Relaxed structures: BaNb5O8

One point defect at a time was put into BaNb5O8: Nb vacancy (5-fold site); Nb interstitial. The perfect cell has 28 atoms. Its lattice was held, and the atoms relaxed.

BaNb5O8 (P4/m), relaxed in r2SCAN+D3(BJ)-ATM:
{"group": "P4/m", "cell": {"a": 6.61, "c": 4.111}, "sites": [["Ba", "1a", 0, 0, 0], ["Nb", "1c", 0.5, 0.5, 0], ["Nb", "4k", 0.2116, 0.5993, 0.5], ["O", "4j", 0.2037, 0.6134, 0], ["O", "4k", 0.0989, 0.3012, 0.5]]}

A neutral Nb vacancy (5-fold site) in BaNb5O8 (P4/m), 28-atom cell, relaxed in r2SCAN:
27
Lattice="0 6.6257 4.1175 0 -6.6257 4.1175 6.6257 0 -4.1175" pbc="T T T"
O 4.571 -0.659 -2.059
O 5.894 1.973 -2.059
O 5.271 -2.59 -0.018
O 2.552 -1.384 0.014
O 4.045 1.326 0.002
O 5.271 4.036 0.018
Ba 0.085 0.148 0.135
Nb 3.978 -5.214 2.059
Nb 1.199 -3.926 2.059
Nb 5.321 -2.727 2.059
O 0.645 -1.955 2.059
Nb 2.749 -1.433 2.059
O 4.68 -0.639 2.059
O 2.15 0.592 2.059
Nb 3.923 1.288 2.059
O 5.903 1.974 2.059
Nb 5.163 4.015 2.059
Nb 2.474 5.278 2.059
O 1.462 -4.061 3.977
Ba 0.085 0.148 3.982
Nb 3.286 -3.348 4.082
O 2.552 -1.384 4.104
O 4.045 1.326 4.115
Nb 3.286 3.277 4.153
O 1.462 2.564 4.258
O 0.704 -1.899 6.176
O 1.985 0.617 6.176

A neutral Nb vacancy (5-fold site) in BaNb5O8 (P4/m), 28-atom cell, relaxed in PBEsol:
27
Lattice="0 6.5769 4.0981 0 -6.5769 4.0981 6.5769 0 -4.0981" pbc="T T T"
O 4.559 -0.653 -2.049
O 5.845 1.971 -2.049
O 5.231 -2.578 -0.019
O 2.542 -1.362 0.002
O 4.024 1.305 0.005
O 5.231 3.999 0.019
Ba 0.097 0.184 0.138
Nb 3.937 -5.202 2.049
Nb 1.245 -3.902 2.049
Nb 5.295 -2.692 2.049
O 0.644 -1.928 2.049
Nb 2.703 -1.43 2.049
O 4.655 -0.661 2.049
O 2.109 0.581 2.049
Nb 3.905 1.239 2.049
O 5.874 1.976 2.049
Nb 5.155 3.989 2.049
Nb 2.457 5.254 2.049
O 1.429 -4.051 3.994
Ba 0.097 0.184 3.96
Nb 3.24 -3.334 4.093
O 2.542 -1.362 4.096
O 4.024 1.305 4.093
Nb 3.24 3.243 4.103
O 1.429 2.526 4.202
O 0.67 -1.869 6.147
O 1.94 0.631 6.147

A neutral Nb vacancy (5-fold site) in BaNb5O8 (P4/m), 28-atom cell, relaxed in r2SCAN+D3(BJ)-ATM:
27
Lattice="0 6.6096 4.1107 0 -6.6096 4.1107 6.6096 0 -4.1107" pbc="T T T"
O 4.563 -0.655 -2.055
O 5.884 1.967 -2.055
O 5.262 -2.583 -0.018
O 2.547 -1.374 0.013
O 4.035 1.318 0.003
O 5.262 4.027 0.018
Ba 0.085 0.148 0.135
Nb 3.968 -5.202 2.055
Nb 1.2 -3.919 2.055
Nb 5.312 -2.72 2.055
O 0.643 -1.947 2.055
Nb 2.74 -1.429 2.055
O 4.674 -0.638 2.055
O 2.137 0.593 2.055
Nb 3.912 1.281 2.055
O 5.89 1.968 2.055
Nb 5.153 4.006 2.055
Nb 2.469 5.264 2.055
O 1.453 -4.05 3.976
Ba 0.085 0.148 3.976
Nb 3.276 -3.34 4.079
O 2.547 -1.374 4.098
O 4.035 1.318 4.108
Nb 3.276 3.269 4.142
O 1.453 2.559 4.245
O 0.701 -1.9 6.166
O 1.974 0.616 6.166

A neutral Nb interstitial in BaNb5O8 (P4/m), 28-atom cell, relaxed in r2SCAN:
{"group": "I4/m", "cell": {"a": 9.37, "c": 8.235}, "sites": [["Ba", "4e", 0, 0, 0.3007], ["Nb", "2a", 0, 0, 0], ["Nb", "4d", 0, 0.5, 0.25], ["Nb", "8h", 0.0948, 0.6893, 0.5], ["Nb", "8h", 0.0966, 0.6908, 0], ["O", "8h", 0.101, 0.2007, 0.5], ["O", "8h", 0.1046, 0.2055, 0], ["O", "16i", 0.0909, 0.7043, 0.2496]]}

A neutral Nb interstitial in BaNb5O8 (P4/m), 28-atom cell, relaxed in PBEsol:
{"group": "I4/m", "cell": {"a": 9.301, "c": 8.196}, "sites": [["Ba", "4e", 0, 0, 0.3056], ["Nb", "2a", 0, 0, 0], ["Nb", "4d", 0, 0.5, 0.25], ["Nb", "8h", 0.0966, 0.6905, 0.5], ["Nb", "8h", 0.0975, 0.6925, 0], ["O", "8h", 0.1003, 0.2011, 0.5], ["O", "8h", 0.1035, 0.2041, 0], ["O", "16i", 0.0921, 0.7044, 0.2496]]}

A neutral Nb interstitial in BaNb5O8 (P4/m), 28-atom cell, relaxed in r2SCAN+D3(BJ)-ATM:
{"group": "I4/m", "cell": {"a": 9.347, "c": 8.221}, "sites": [["Ba", "4e", 0, 0, 0.3006], ["Nb", "2a", 0, 0, 0], ["Nb", "4d", 0, 0.5, 0.25], ["Nb", "8h", 0.0948, 0.6895, 0.5], ["Nb", "8h", 0.0968, 0.6909, 0], ["O", "8h", 0.101, 0.2003, 0.5], ["O", "8h", 0.1046, 0.2055, 0], ["O", "16i", 0.0911, 0.7047, 0.2496]]}
